Tetragonal NaAuF4 from first principles

NaAuF4 was derived from CsCuF4 (P4/mmm) by replacing Cu by Au, then replacing Cs by Na.

How was it computed?
Structure relaxed by r2SCAN in the program VASP. Also run on that structure: the hybrid HSE06 (VASP) and RPA@r2SCAN (VASP). Relaxed separately: PBEsol (GPAW).

Computing times, on virtual CPUs of a shared Intel Xeon server
Method | k-points | One run
r2SCAN (VASP) | 9×9×6 | not given
r2SCAN (GPAW) | 9×9×6 | 3.8 min on 2 CPUs
PBEsol (GPAW) | 9×9×6 | 2 min on 2 CPUs
r2SCAN+rVV10 (VASP) | 9×9×6 | not given
HSE06 (VASP) | 8×8×6 | not given
HSE03 (VASP) | 8×8×6 | not given
RPA@r2SCAN (VASP) | n/a | not given
One run is the wall time to compute the 6-atom cell from scratch, at fixed geometry with those k-points, plus any analysis of its bands, orbitals and charges, which differs between methods. HSE06 (VASP) takes its exact exchange from every second k-point along each axis. HSE03 (VASP) takes its exact exchange from every second k-point along each axis. The RPA's time for a cell covers about twenty starts of its program, on the primitive cell and several k-meshes, which count as one run.

A machine-learned potential finds that this structure, once disturbed, distorts and gains at least 244 meV per atom. The RPA's numerical error is about 5 meV per atom in a crystal with a clear gap and 15 in one without, or at times three times that, so it doesn't resolve smaller differences. HSE06 tends to make a metal's bands too wide and its moments too large, so a GGA is often nearer to measurement. The density of states is a broadened average over interpolated bands, and can be 20% or more from the value at the Fermi level itself. The k-mesh alone can make changes of about 3% in the density of states, so its trend here is hardly resolved.

Where are the atoms?
{"space_group": "P4/mmm (No. 123)", "abc_angstrom": [4.228, 4.228, 6.362], "angles": [90, 90, 90], "sites": [["F", "2e", 0, 0.5, 0.5], ["F", "2h", 0.5, 0.5, 0.1877], ["Au", "1d", 0.5, 0.5, 0.5], ["Na", "1a", 0, 0, 0]]}

What is known of its stability?
At 0 K, local-orbital LDA in the program SIESTA finds it unstable, with imaginary vibration at the zone centre (down to 111i cm⁻¹).

What does the calculation predict?
Property | r2SCAN | HSE06 | PBEsol | RPA@r2SCAN
Formation energy (eV/atom) | −1.538 | n/a | −1.348 | −1.260
Volume per atom (Å³) | 18.95 | n/a | 19.19 | n/a
Density of states at E_F (states/eV per atom) | 0.16 | 0.09 | 0.16 | n/a

It has no band gap in r2SCAN, and the states at the Fermi level are mainly Au d and F p. It has none in HSE06 or HSE03 either.